Relaxed structures from a DFT study of C on O's site in ZrO2 (Pca21)

They can include metastable forms and reference structures, such as a clean host or a free molecule. Learned potentials proposed many of the starting structures, and made any amorphous part.

A periodic cell (CO63Zr32, charge +3, atomic moments summing to 0.7 μB), relaxed in r2SCAN:
96
Lattice="10.5722 0 0 5.2861 -10.1442 0 5.2861 0 -10.1948" pbc="T T T"
Zr 16.044 -8.967 -10.192
Zr 13.384 -6.284 -10.185
Zr 10.748 -3.927 -10.164
Zr 15.986 -3.857 -10.175
Zr 8.168 -1.234 -10.172
C 10.035 -7.424 -9.145
O 14.718 -9.987 -8.889
O 19.948 -9.989 -8.924
O 12.019 -5.283 -8.853
O 17.253 -5.262 -8.882
O 14.65 -4.916 -8.891
O 9.288 -4.847 -8.886
O 12.02 -0.225 -8.899
O 6.729 -0.039 -8.897
O 8.799 -7.359 -8.502
O 16.648 -7.92 -8.394
O 13.883 -7.315 -8.389
O 6.006 -2.84 -8.373
O 13.946 -2.2 -8.384
O 11.276 -2.941 -8.334
O 8.637 -2.14 -8.292
Zr 18.303 -9.052 -7.613
Zr 13.214 -9.036 -7.57
Zr 15.688 -6.266 -7.612
Zr 7.741 -3.852 -7.644
Zr 13.106 -3.871 -7.618
Zr 5.132 -1.18 -7.61
Zr 10.462 -1.234 -7.617
Zr 10.447 -6.003 -7.475
O 9.168 -9.943 -6.355
O 6.509 -5.257 -6.356
O 6.545 -0.165 -6.362
O 11.818 -0.169 -6.357
O 14.484 -9.973 -6.33
O 11.839 -5.17 -6.27
O 14.439 -4.907 -6.337
O 9.155 -4.821 -6.332
O 12.431 -7.858 -6
O 7.217 -7.922 -5.852
O 9.848 -7.25 -5.893
O 15.119 -7.298 -5.812
O 7.226 -2.883 -5.808
O 12.525 -2.83 -5.812
O 4.591 -2.187 -5.828
O 9.898 -2.157 -5.754
Zr 10.743 -8.946 -5.11
Zr 16.058 -8.948 -5.053
Zr 8.103 -6.256 -5.085
Zr 13.381 -6.255 -5.054
Zr 5.46 -3.873 -5.094
Zr 8.092 -1.21 -5.07
Zr 13.41 -1.176 -5.064
Zr 10.771 -3.821 -5.003
O 14.639 -9.951 -3.825
O 9.393 -9.949 -3.798
O 6.714 -5.279 -3.797
O 12.044 -5.239 -3.76
O 9.373 -4.891 -3.795
O 14.672 -4.875 -3.81
O 6.72 -0.178 -3.817
O 12.023 -0.16 -3.814
O 11.347 -7.904 -3.362
O 8.663 -7.286 -3.3
O 6.024 -2.889 -3.262
O 3.386 -2.185 -3.256
O 8.664 -2.211 -3.261
O 6.009 -7.967 -3.201
O 13.99 -7.26 -3.221
O 11.336 -2.876 -3.221
Zr 13.056 -8.953 -2.566
Zr 10.412 -6.26 -2.552
Zr 5.183 -6.204 -2.6
Zr 10.416 -1.192 -2.602
Zr 7.829 -8.974 -2.53
Zr 7.781 -3.895 -2.523
Zr 13.102 -3.866 -2.509
Zr 5.16 -1.188 -2.542
O 14.496 -9.947 -1.304
O 11.745 -5.235 -1.253
O 3.874 -4.995 -1.271
O 1.341 -0.36 -1.308
O 6.553 -0.18 -1.262
O 9.197 -9.973 -1.24
O 6.499 -5.306 -1.233
O 9.139 -4.895 -1.245
O 12.509 -7.91 -0.768
O 9.841 -7.3 -0.753
O 7.164 -8.006 -0.685
O 7.228 -2.908 -0.697
O 4.592 -2.237 -0.715
O 9.888 -2.16 -0.731
O 1.998 -2.965 -0.624
O 4.555 -7.311 -0.309
Zr 5.524 -9.23 -0.124
Zr 13.211 -6.151 -0.045
Zr 8.103 -1.206 -0.009

A periodic cell (CO63Zr32, charge +2), relaxed in r2SCAN:
96
Lattice="10.5722 0 0 5.2861 -10.1442 0 5.2861 0 -10.1948" pbc="T T T"
Zr 15.993 -3.916 -10.185
O 14.706 -9.996 -8.964
O 11.944 -5.233 -8.959
O 6.63 -0.202 -9.002
O 19.939 -9.927 -8.928
O 17.288 -5.275 -8.902
O 14.619 -5.002 -8.91
O 9.298 -4.79 -8.941
O 12.032 -0.163 -8.931
O 16.497 -7.933 -8.385
O 8.747 -7.29 -8.417
O 5.964 -2.912 -8.355
O 11.274 -2.877 -8.416
O 13.924 -2.211 -8.404
O 8.582 -2.085 -8.317
O 13.451 -7.261 -8.197
Zr 13.146 -9.324 -7.702
Zr 18.334 -8.941 -7.66
Zr 13.031 -3.894 -7.661
Zr 7.754 -3.847 -7.664
Zr 5.088 -1.202 -7.67
C 12.125 -7.477 -7.562
Zr 15.735 -6.226 -7.584
Zr 10.35 -6.126 -7.606
Zr 10.479 -1.213 -7.637
O 9.144 -9.944 -6.395
O 6.503 -5.243 -6.374
O 9.139 -4.862 -6.354
O 14.437 -4.848 -6.366
O 6.521 -0.223 -6.393
O 11.807 -0.155 -6.382
O 14.494 -9.991 -6.311
O 11.794 -5.161 -6.326
O 12.48 -7.825 -6.162
O 7.205 -7.914 -5.856
O 12.499 -2.824 -5.875
O 9.862 -7.271 -5.841
O 15.136 -7.246 -5.814
O 7.229 -2.894 -5.806
O 4.584 -2.163 -5.823
O 9.88 -2.2 -5.828
Zr 10.697 -8.982 -5.132
Zr 16.029 -8.951 -5.09
Zr 8.101 -6.257 -5.08
Zr 13.398 -6.173 -5.092
Zr 5.454 -3.853 -5.097
Zr 10.743 -3.864 -5.068
Zr 8.115 -1.227 -5.071
Zr 13.372 -1.175 -5.112
O 6.719 -0.165 -3.857
O 14.649 -9.963 -3.806
O 9.369 -9.937 -3.842
O 6.712 -5.263 -3.829
O 12.024 -5.243 -3.791
O 9.379 -4.905 -3.806
O 14.642 -4.876 -3.829
O 12.012 -0.169 -3.839
O 11.324 -7.916 -3.394
O 6.007 -7.964 -3.25
O 8.644 -7.265 -3.256
O 13.938 -7.281 -3.345
O 6.012 -2.877 -3.281
O 11.315 -2.872 -3.279
O 3.357 -2.18 -3.28
O 8.66 -2.216 -3.286
Zr 7.779 -8.962 -2.551
Zr 13.052 -8.956 -2.586
Zr 5.12 -6.268 -2.574
Zr 7.776 -3.909 -2.563
Zr 5.131 -1.183 -2.576
Zr 10.419 -1.205 -2.577
Zr 10.427 -6.266 -2.542
Zr 13.067 -3.875 -2.534
O 9.156 -9.962 -1.293
O 14.437 -9.969 -1.291
O 6.518 -5.293 -1.295
O 11.778 -5.262 -1.256
O 3.87 -4.917 -1.289
O 9.144 -4.882 -1.268
O 1.229 -0.217 -1.323
O 6.518 -0.194 -1.301
O 12.486 -7.928 -0.781
O 4.563 -2.204 -0.756
O 4.579 -7.285 -0.731
O 9.809 -7.284 -0.701
O 1.932 -2.913 -0.699
O 7.215 -2.894 -0.749
O 9.873 -2.193 -0.729
O 7.176 -7.998 -0.639
Zr 5.389 -9.054 -0.128
Zr 2.823 -1.224 -0.056
Zr 10.757 -8.966 -0.041
Zr 8.033 -6.244 -0.048
Zr 13.378 -6.245 -0.012
Zr 5.445 -3.902 -0.041
Zr 8.083 -1.211 -0.021

A periodic cell (CO63Zr32, charge +1, atomic moments summing to 0.6 μB), relaxed in r2SCAN:
96
Lattice="10.5722 0 0 5.2861 -10.1442 0 5.2861 0 -10.1948" pbc="T T T"
Zr 10.726 -3.911 -10.19
Zr 13.361 -1.195 -10.191
O 14.668 -9.971 -8.877
O 19.949 -10.011 -8.94
O 11.979 -5.303 -8.93
O 17.281 -5.193 -8.911
O 9.349 -4.905 -8.922
O 14.65 -4.833 -8.928
O 12.007 -0.19 -8.898
O 11.945 -9.465 -8.759
O 13.939 -7.2 -8.455
O 6.073 -2.709 -8.467
O 16.58 -7.93 -8.402
O 8.632 -7.288 -8.399
O 11.284 -2.915 -8.376
O 8.644 -2.176 -8.396
C 11.355 -8.296 -8.269
O 13.912 -2.211 -8.346
Zr 10.407 -6.353 -7.664
Zr 15.712 -6.218 -7.7
Zr 13.046 -3.925 -7.655
Zr 18.332 -8.966 -7.648
Zr 7.803 -3.884 -7.647
Zr 5.073 -1.198 -7.575
Zr 10.441 -1.214 -7.639
Zr 13.371 -8.739 -7.321
O 9.131 -9.967 -6.357
O 6.501 -5.286 -6.374
O 11.814 -5.33 -6.372
O 9.159 -4.94 -6.403
O 14.468 -4.917 -6.369
O 6.57 -0.237 -6.372
O 14.527 -10.078 -6.281
O 11.811 -0.223 -6.338
O 14.999 -7.455 -6.045
O 9.842 -2.285 -5.862
O 7.186 -7.953 -5.838
O 9.861 -7.287 -5.817
O 7.216 -2.923 -5.838
O 12.518 -2.927 -5.818
O 4.564 -2.203 -5.824
O 12.551 -7.997 -5.555
Zr 10.74 -9 -5.125
Zr 16.044 -8.998 -5.076
Zr 8.096 -6.27 -5.107
Zr 5.465 -3.907 -5.101
Zr 10.734 -3.936 -5.122
Zr 8.092 -1.239 -5.079
Zr 13.357 -1.209 -5.074
Zr 13.384 -6.208 -5.049
O 9.359 -9.97 -3.826
O 14.643 -9.972 -3.797
O 6.71 -5.259 -3.83
O 11.994 -5.268 -3.805
O 9.351 -4.9 -3.837
O 14.645 -4.888 -3.828
O 6.702 -0.214 -3.816
O 12.003 -0.188 -3.773
O 5.976 -7.946 -3.306
O 8.62 -7.268 -3.285
O 13.945 -7.246 -3.269
O 5.998 -2.874 -3.297
O 11.278 -2.877 -3.302
O 3.358 -2.191 -3.265
O 8.646 -2.205 -3.271
O 11.235 -7.987 -3.23
Zr 13.021 -8.943 -2.587
Zr 10.4 -6.271 -2.552
Zr 5.128 -6.241 -2.55
Zr 7.764 -3.887 -2.554
Zr 5.139 -1.169 -2.568
Zr 7.769 -8.942 -2.53
Zr 13.039 -3.869 -2.548
Zr 10.412 -1.202 -2.537
O 14.393 -9.954 -1.29
O 9.148 -9.943 -1.261
O 6.49 -5.228 -1.283
O 11.772 -5.248 -1.264
O 9.139 -4.878 -1.287
O 3.847 -4.844 -1.276
O 6.493 -0.19 -1.26
O 1.22 -0.228 -1.167
O 7.133 -7.88 -0.823
O 4.533 -7.187 -0.76
O 1.931 -2.858 -0.753
O 12.501 -7.942 -0.738
O 9.834 -7.271 -0.743
O 7.193 -2.878 -0.727
O 4.546 -2.174 -0.719
O 9.829 -2.193 -0.748
Zr 5.324 -8.924 -0.14
Zr 8.074 -6.249 -0.055
Zr 10.733 -8.952 -0.001
Zr 13.346 -6.225 -0.02
Zr 10.733 -3.849 -0.02
Zr 2.886 -1.202 -0.008

A periodic cell (CO63Zr32, charge +1, atomic moments summing to 0.6 μB), relaxed in r2SCAN:
96
Lattice="10.5722 0 0 5.2861 -10.1442 0 5.2861 0 -10.1948" pbc="T T T"
Zr 10.726 -3.898 -10.19
O 19.865 -10.068 -8.991
O 14.646 -9.958 -8.918
O 12.023 -5.258 -8.876
O 17.312 -5.309 -8.908
O 9.314 -4.92 -8.918
O 14.661 -4.917 -8.913
O 11.954 -0.251 -8.935
O 6.69 -0.096 -8.938
C 10.475 -7.897 -8.447
O 16.67 -7.93 -8.406
O 9.082 -7.532 -8.388
O 13.856 -7.297 -8.375
O 5.99 -2.875 -8.399
O 8.619 -2.177 -8.363
O 13.92 -2.215 -8.392
O 11.249 -2.934 -8.34
Zr 18.286 -9.076 -7.657
Zr 7.738 -3.885 -7.663
Zr 5.125 -1.17 -7.679
Zr 10.397 -1.219 -7.663
Zr 13.089 -9.015 -7.618
Zr 15.697 -6.263 -7.65
Zr 13.092 -3.867 -7.628
Zr 10.476 -6.008 -7.488
O 14.422 -9.96 -6.389
O 9.162 -9.937 -6.394
O 6.485 -5.255 -6.376
O 14.446 -4.889 -6.367
O 6.507 -0.181 -6.382
O 11.793 -0.182 -6.394
O 11.847 -5.155 -6.268
O 9.107 -4.814 -6.326
O 7.233 -7.945 -5.88
O 12.476 -7.907 -5.895
O 15.14 -7.28 -5.855
O 4.577 -2.183 -5.856
O 7.205 -2.871 -5.843
O 12.508 -2.827 -5.815
O 9.87 -2.153 -5.8
O 9.884 -7.155 -5.708
Zr 16.031 -8.952 -5.106
Zr 10.731 -8.924 -5.123
Zr 8.082 -6.258 -5.085
Zr 13.387 -6.242 -5.088
Zr 5.449 -3.872 -5.105
Zr 8.069 -1.191 -5.101
Zr 13.402 -1.17 -5.098
Zr 10.734 -3.821 -5.028
O 14.639 -9.952 -3.853
O 9.366 -9.941 -3.828
O 6.715 -5.245 -3.815
O 12.012 -5.248 -3.783
O 9.358 -4.874 -3.795
O 14.65 -4.879 -3.822
O 6.711 -0.165 -3.838
O 12.003 -0.176 -3.847
O 6.009 -7.955 -3.306
O 11.291 -7.943 -3.286
O 13.934 -7.269 -3.324
O 6.005 -2.867 -3.284
O 3.363 -2.183 -3.285
O 8.639 -2.206 -3.297
O 8.623 -7.256 -3.246
O 11.302 -2.877 -3.245
Zr 7.777 -8.971 -2.554
Zr 13.047 -8.946 -2.579
Zr 5.133 -6.259 -2.574
Zr 10.404 -6.256 -2.559
Zr 5.129 -1.177 -2.562
Zr 10.399 -1.182 -2.591
Zr 7.768 -3.898 -2.546
Zr 13.073 -3.876 -2.546
O 9.151 -9.963 -1.272
O 14.409 -10.007 -1.336
O 6.49 -5.284 -1.252
O 11.805 -5.282 -1.26
O 3.867 -4.888 -1.281
O 9.142 -4.901 -1.263
O 1.253 -0.272 -1.316
O 6.502 -0.189 -1.285
O 4.507 -7.292 -0.84
O 9.85 -2.22 -0.761
O 7.169 -7.975 -0.721
O 12.507 -7.96 -0.729
O 9.846 -7.28 -0.724
O 1.949 -2.916 -0.698
O 7.197 -2.92 -0.719
O 4.569 -2.2 -0.725
Zr 5.363 -9.029 -0.151
Zr 13.375 -6.23 -0.074
Zr 10.732 -8.971 -0.023
Zr 8.071 -6.278 -0.012
Zr 10.726 -3.897 -0.013
Zr 2.797 -1.183 -0.011
Zr 8.075 -1.218 -0.038

A periodic cell (CO63Zr32), relaxed in r2SCAN:
96
Lattice="10.5722 0 0 5.2861 -10.1442 0 5.2861 0 -10.1948" pbc="T T T"
Zr 16.04 -8.958 -10.18
O 6.757 -0.303 -8.963
O 14.704 -10.014 -8.92
O 11.968 -5.275 -8.912
O 17.23 -5.248 -8.944
O 9.338 -4.88 -8.935
O 14.597 -4.867 -8.918
O 12.172 -0.082 -8.936
O 9.733 -9.402 -8.592
O 11.348 -2.825 -8.451
O 8.672 -2.232 -8.374
O 13.969 -2.055 -8.397
O 16.505 -7.96 -8.328
O 13.806 -7.277 -8.349
O 8.478 -7.112 -8.298
O 5.987 -2.899 -8.344
C 10.774 -8.43 -8.083
Zr 13.001 -9.036 -7.659
Zr 7.762 -3.911 -7.663
Zr 13.048 -3.865 -7.67
Zr 18.341 -8.867 -7.568
Zr 10.372 -6.304 -7.618
Zr 15.654 -6.255 -7.648
Zr 5.197 -1.172 -7.619
Zr 10.426 -1.196 -7.623
O 6.486 -5.286 -6.387
O 11.805 -5.251 -6.385
O 9.144 -4.887 -6.377
O 14.416 -4.881 -6.381
O 11.767 -0.163 -6.377
O 9.126 -9.992 -6.338
O 14.423 -9.98 -6.343
O 6.579 -0.316 -6.31
O 12.49 -2.87 -5.875
O 12.518 -7.968 -5.823
O 15.149 -7.254 -5.809
O 7.245 -2.941 -5.797
O 4.582 -2.207 -5.834
O 9.871 -2.21 -5.827
O 7.207 -7.965 -5.744
O 9.847 -7.19 -5.688
Zr 10.752 -8.951 -5.197
Zr 15.982 -8.974 -5.081
Zr 13.366 -6.26 -5.115
Zr 8.077 -6.235 -5.089
Zr 5.441 -3.898 -5.119
Zr 10.731 -3.922 -5.116
Zr 8.098 -1.222 -5.072
Zr 13.366 -1.191 -5.107
O 14.64 -9.977 -3.767
O 9.357 -9.943 -3.842
O 6.678 -5.281 -3.825
O 11.987 -5.262 -3.833
O 9.338 -4.878 -3.821
O 14.622 -4.889 -3.834
O 6.71 -0.18 -3.813
O 11.992 -0.195 -3.85
O 11.28 -7.962 -3.281
O 13.916 -7.28 -3.286
O 6 -2.886 -3.299
O 11.286 -2.883 -3.298
O 3.349 -2.188 -3.285
O 5.975 -7.992 -3.219
O 8.607 -7.232 -3.217
O 8.635 -2.205 -3.229
Zr 7.8 -8.988 -2.594
Zr 5.098 -6.268 -2.57
Zr 10.405 -6.282 -2.558
Zr 7.756 -3.927 -2.581
Zr 13.049 -3.894 -2.566
Zr 5.13 -1.173 -2.59
Zr 13.038 -8.966 -2.538
Zr 10.422 -1.213 -2.539
O 9.169 -9.951 -1.28
O 6.492 -5.285 -1.279
O 11.785 -5.261 -1.29
O 3.849 -4.892 -1.288
O 9.143 -4.881 -1.272
O 1.272 -0.22 -1.327
O 6.49 -0.212 -1.269
O 14.413 -9.979 -1.161
O 7.208 -2.933 -0.761
O 4.596 -2.224 -0.767
O 7.253 -7.96 -0.717
O 12.494 -7.946 -0.733
O 4.551 -7.257 -0.738
O 9.877 -7.248 -0.684
O 1.93 -2.899 -0.731
O 9.866 -2.192 -0.71
Zr 5.515 -8.933 -0.144
Zr 8.023 -1.286 -0.054
Zr 8.08 -6.247 -0.006
Zr 13.349 -6.242 -0.002
Zr 5.413 -3.933 -0.016
Zr 10.733 -3.903 -0.008
Zr 2.855 -1.215 -0.028

A periodic cell (CO63Zr32, charge +2), relaxed in r2SCAN:
96
Lattice="10.5722 0 0 5.2861 -10.1442 0 5.2861 0 -10.1948" pbc="T T T"
Zr 13.367 -6.29 -10.179
Zr 10.749 -3.916 -10.163
Zr 15.999 -3.874 -10.175
Zr 8.144 -1.212 -10.168
C 10.183 -7.337 -9.228
O 14.717 -9.965 -8.886
O 19.943 -10.008 -8.921
O 17.269 -5.264 -8.874
O 12.046 -5.221 -8.865
O 14.664 -4.915 -8.881
O 9.264 -4.768 -8.877
O 12.026 -0.206 -8.899
O 6.729 -0.035 -8.89
O 8.859 -7.396 -8.543
O 16.657 -7.91 -8.394
O 13.864 -7.304 -8.37
O 6.004 -2.841 -8.376
O 13.942 -2.204 -8.378
O 11.278 -2.908 -8.337
O 8.617 -2.109 -8.277
Zr 13.196 -9.04 -7.573
Zr 18.333 -9.025 -7.634
Zr 15.695 -6.263 -7.611
Zr 10.419 -6.033 -7.554
Zr 13.102 -3.873 -7.606
Zr 7.74 -3.842 -7.629
Zr 5.134 -1.178 -7.618
Zr 10.455 -1.219 -7.614
O 9.168 -9.948 -6.356
O 6.534 -0.172 -6.355
O 11.823 -0.17 -6.36
O 14.479 -9.97 -6.33
O 6.499 -5.253 -6.348
O 11.835 -5.196 -6.293
O 14.442 -4.905 -6.327
O 9.136 -4.83 -6.328
O 12.446 -7.887 -5.96
O 7.219 -7.922 -5.86
O 9.847 -7.259 -5.889
O 15.123 -7.3 -5.816
O 7.217 -2.878 -5.788
O 12.52 -2.842 -5.799
O 4.586 -2.195 -5.83
O 9.896 -2.17 -5.76
Zr 16.056 -8.956 -5.06
Zr 10.734 -8.942 -5.104
Zr 8.109 -6.259 -5.082
Zr 13.377 -6.258 -5.062
Zr 5.454 -3.881 -5.077
Zr 8.099 -1.207 -5.066
Zr 13.407 -1.179 -5.068
Zr 10.766 -3.853 -5.028
O 9.388 -9.96 -3.799
O 14.647 -9.958 -3.821
O 6.714 -5.287 -3.788
O 12.036 -5.252 -3.764
O 9.373 -4.896 -3.788
O 14.668 -4.889 -3.793
O 6.72 -0.186 -3.813
O 12.021 -0.171 -3.819
O 11.329 -7.919 -3.336
O 8.667 -7.29 -3.293
O 6.014 -2.894 -3.251
O 3.381 -2.196 -3.256
O 8.66 -2.215 -3.26
O 6.007 -7.974 -3.213
O 13.976 -7.271 -3.227
O 11.324 -2.891 -3.227
Zr 13.052 -8.962 -2.561
Zr 5.171 -6.231 -2.568
Zr 10.423 -1.203 -2.589
Zr 7.816 -8.981 -2.521
Zr 10.416 -6.262 -2.535
Zr 7.778 -3.901 -2.523
Zr 13.09 -3.876 -2.507
Zr 5.152 -1.19 -2.533
O 14.46 -9.977 -1.307
O 3.876 -4.967 -1.251
O 1.336 -0.348 -1.306
O 6.538 -0.184 -1.258
O 9.196 -9.968 -1.238
O 6.498 -5.3 -1.23
O 11.767 -5.249 -1.24
O 9.136 -4.899 -1.24
O 12.519 -7.915 -0.76
O 7.191 -8 -0.706
O 9.85 -7.289 -0.732
O 7.223 -2.902 -0.708
O 4.585 -2.221 -0.702
O 9.885 -2.179 -0.727
O 1.99 -2.948 -0.636
O 4.59 -7.307 -0.463
Zr 5.459 -9.188 -0.114
Zr 10.766 -8.962 0
Zr 13.267 -6.173 -0.012
Zr 8.098 -1.214 -0.002

A periodic cell (CO63Zr32, charge +4), relaxed in r2SCAN:
96
Lattice="10.5722 0 0 5.2861 -10.1442 0 5.2861 0 -10.1948" pbc="T T T"
Zr 16.04 -8.965 -10.182
Zr 13.397 -6.277 -10.191
Zr 10.751 -3.938 -10.155
Zr 15.969 -3.834 -10.171
Zr 8.2 -1.259 -10.169
C 9.827 -7.525 -9.113
O 14.734 -10.011 -8.881
O 19.969 -9.933 -8.901
O 17.229 -5.245 -8.885
O 9.303 -4.909 -8.892
O 14.634 -4.912 -8.896
O 12.025 -0.237 -8.891
O 6.76 -0.05 -8.887
O 12.007 -5.332 -8.843
O 8.683 -7.313 -8.492
O 16.639 -7.931 -8.386
O 13.911 -7.333 -8.415
O 6.018 -2.832 -8.37
O 13.956 -2.185 -8.39
O 11.287 -2.963 -8.338
O 8.671 -2.177 -8.309
Zr 18.27 -9.084 -7.569
Zr 13.25 -9.038 -7.553
Zr 15.68 -6.27 -7.612
Zr 7.746 -3.862 -7.647
Zr 13.112 -3.863 -7.623
Zr 10.471 -1.251 -7.608
Zr 5.136 -1.18 -7.598
Zr 10.487 -5.998 -7.427
O 6.519 -5.263 -6.362
O 6.55 -0.153 -6.359
O 9.162 -9.954 -6.338
O 14.489 -9.983 -6.32
O 11.84 -5.145 -6.254
O 14.436 -4.914 -6.344
O 9.18 -4.824 -6.338
O 11.809 -0.169 -6.341
O 12.4 -7.817 -6.062
O 9.823 -7.267 -5.929
O 7.201 -7.925 -5.842
O 15.099 -7.308 -5.824
O 7.237 -2.882 -5.825
O 12.529 -2.816 -5.827
O 4.595 -2.185 -5.829
O 9.898 -2.155 -5.75
Zr 10.747 -8.947 -5.114
Zr 8.1 -6.252 -5.095
Zr 5.469 -3.868 -5.108
Zr 8.092 -1.209 -5.065
Zr 16.048 -8.939 -5.037
Zr 13.376 -6.256 -5.049
Zr 10.773 -3.801 -4.986
Zr 13.411 -1.182 -5.047
O 9.404 -9.941 -3.79
O 14.635 -9.945 -3.818
O 6.724 -5.264 -3.809
O 12.053 -5.226 -3.758
O 9.373 -4.893 -3.801
O 14.675 -4.859 -3.827
O 6.723 -0.167 -3.817
O 12.029 -0.147 -3.809
O 11.373 -7.881 -3.403
O 8.672 -7.285 -3.319
O 6.038 -2.877 -3.28
O 3.4 -2.177 -3.251
O 8.678 -2.211 -3.259
O 6.025 -7.958 -3.198
O 14.008 -7.256 -3.233
O 11.356 -2.856 -3.22
Zr 13.062 -8.946 -2.566
Zr 10.413 -6.259 -2.565
Zr 5.201 -6.181 -2.648
Zr 10.412 -1.177 -2.606
Zr 7.851 -8.972 -2.538
Zr 7.784 -3.885 -2.52
Zr 13.111 -3.858 -2.514
Zr 5.177 -1.181 -2.543
O 14.526 -9.915 -1.292
O 11.715 -5.202 -1.27
O 3.878 -5.038 -1.284
O 1.366 -0.384 -1.315
O 6.565 -0.167 -1.255
O 9.204 -9.978 -1.232
O 6.491 -5.311 -1.234
O 9.134 -4.889 -1.248
O 12.483 -7.884 -0.788
O 9.823 -7.311 -0.779
O 7.129 -8.001 -0.674
O 7.235 -2.902 -0.69
O 4.603 -2.258 -0.731
O 9.898 -2.132 -0.728
O 2.013 -2.986 -0.612
O 4.467 -7.363 -0.208
Zr 5.606 -9.286 -0.119
Zr 13.137 -6.109 -0.075
Zr 8.11 -1.192 -0.011
